Crystal record: BaCaHf2O6 (Fm-3m)

This crystal was built from BaSrTi2O6 (I-42m; itself made from SrTiO3 by substitution) by replacing Sr by Ca, then replacing Ti by Hf.

The geometry is from PBE (ABINIT, 40 Ha cutoff) under symmetry constraints. Single-point runs followed with LAK (VASP). Values from the machine-learned potential SevenNet-0 and LDA (VASP) follow a separate relaxation.

Computing times, on virtual CPUs of a shared server
Method | k-points | One run
PBE (ABINIT) | 6×6×6 | 2.6 min on 12 CPUs
LDA (VASP) | 6×6×6 | not given
LAK (VASP) | 6×6×6 | not given
SevenNet-0 | n/a | under 1 s on 1 CPU
One run is the wall time to compute the 10-atom cell from scratch, at fixed geometry with those k-points, plus any analysis of its bands, orbitals and charges, which differs between methods.

A machine-learned potential finds that this structure, once disturbed, distorts and gains at least 44 meV per atom.

Property | Method and value
Band gap (eV) | PBE gives 3.68, LAK gives 4.37, LDA gives 3.53
Formation energy (eV/atom) | PBE gives −3.253, SevenNet-0 gives −3.346, LDA gives −3.708
Volume per atom (Å³) | PBE gives 14.32, SevenNet-0 gives 14.35, LDA gives 13.58
Bulk modulus (GPa) | SevenNet-0 gives 166
Harmonic-mean electron mass (m_e) | LDA gives 0.461
Harmonic-mean hole mass (m_e) | LDA gives 1.18

In PBE the gap is direct; the valence edge is mainly O p; the conduction edge is mainly Hf d.

At 0 K, SevenNet-0 finds it unstable, with imaginary vibration at the zone centre (down to 163i cm⁻¹).

The crystal is cubic (Fm-3m). Its primitive cell in extended XYZ format, in Å:
10
Lattice="-2.9359 -5.0852 -0.0001 2.9359 -1.6951 4.7943 -2.9359 5.0852 0.0001" pbc="T T T"
O -1.468 -0.848 2.397
O 1.468 -0.848 2.397
O -1.468 -2.543 0
O -1.468 2.543 0
O -2.936 0 0
O 0 1.695 2.397
Hf -2.936 -1.695 1.199
Hf 0 0 3.596
Ca 0 0 0
Ba 0 -3.39 2.397

Hf has 6 O at 2.08 Å.